Relaxed structures: BaSrNb2O6

One point defect at a time was put into BaSrNb2O6: O vacancy (site 2 of 2); H interstitial. The perfect cell has 30 atoms. Its lattice was held, and the atoms relaxed.

BaSrNb2O6 (Cmmm), relaxed in PBEsol (VASP):
{"group": "Cmmm", "cell": {"a": 8.086, "b": 8.086, "c": 4.048}, "sites": [["Ba", "2b", 0, 0.5, 0], ["Nb", "4f", 0.25, 0.25, 0.5], ["O", "4e", 0.25, 0.25, 0], ["O", "4h", 0.2464, 0, 0.5], ["O", "4j", 0, 0.2466, 0.5], ["Sr", "2a", 0, 0, 0]]}

A neutral O vacancy (site 2 of 2) in BaSrNb2O6 (Cmmm), 30-atom cell, relaxed in PBEsol (VASP):
29
Lattice="5.7175 0 4.0475 0 5.7175 4.0475 -5.7175 -5.7175 4.0475" pbc="T T T"
O -1.408 -1.409 2.01
Sr 0 0 4.048
O 2.824 -0.02 4.04
Sr 5.705 0.006 4.048
O -0.025 2.809 4.044
Ba 2.856 2.841 4.042
Ba -2.856 -2.841 4.054
O 0.025 -2.809 4.051
O -2.824 0.02 4.055
O -4.301 -4.316 6.032
O -1.411 -4.318 6.033
O 4.311 1.408 6.048
O 1.414 4.31 6.006
Nb 0.005 -2.851 6.075
O -4.306 -1.4 6.11
O -1.417 -1.402 6.11
O 1.406 -1.408 6.095
Nb -2.855 0.006 6.088
Nb 2.859 0 6.071
O -1.414 1.407 6.137
O 1.408 1.409 6.085
Nb 0 2.859 6.071
Nb 5.712 2.851 6.068
O 0 -2.859 8.095
Sr 0.012 -0.006 8.095
Ba 2.859 2.859 8.095
O -1.422 -1.412 10.093
Nb -2.862 -0.006 10.103
O 1.422 1.412 10.145

A neutral H interstitial in BaSrNb2O6 (Cmmm), 30-atom cell, relaxed in PBEsol (VASP):
31
Lattice="5.7175 0 4.0475 0 5.7175 4.0475 -5.7175 -5.7175 4.0475" pbc="T T T"
O -1.345 -1.382 1.988
O 1.128 0.981 2.021
Ba -2.794 -2.833 3.958
O -0.003 -2.835 4.046
O -2.837 -0.002 4.048
Sr 0.008 0.007 4.034
O 2.873 0.014 4.05
Sr 5.694 0.007 4.037
O 0.113 2.849 4.041
Ba 2.97 2.862 4.144
O -1.373 1.401 6.046
O -1.437 -4.304 6.073
Nb -5.563 -2.856 6.078
H -3.795 -2.859 6.075
Nb 0.01 -2.81 6.07
O -1.484 -1.425 6.094
O 1.404 -1.362 6.058
O -4.607 -0.991 6.062
Nb -2.888 0.042 6.068
Nb 2.885 0.016 6.071
O 1.422 1.381 6.101
O 4.298 1.464 6.098
Nb 0.044 2.841 6.063
O 1.547 4.157 6.094
Nb 2.857 5.692 6.074
O 0.084 -2.845 8.099
O -2.854 0.021 8.092
Sr -0.01 0.027 8.117
Ba 2.916 2.866 8.079
O -1.41 -1.429 10.131
O 1.495 1.561 10.086
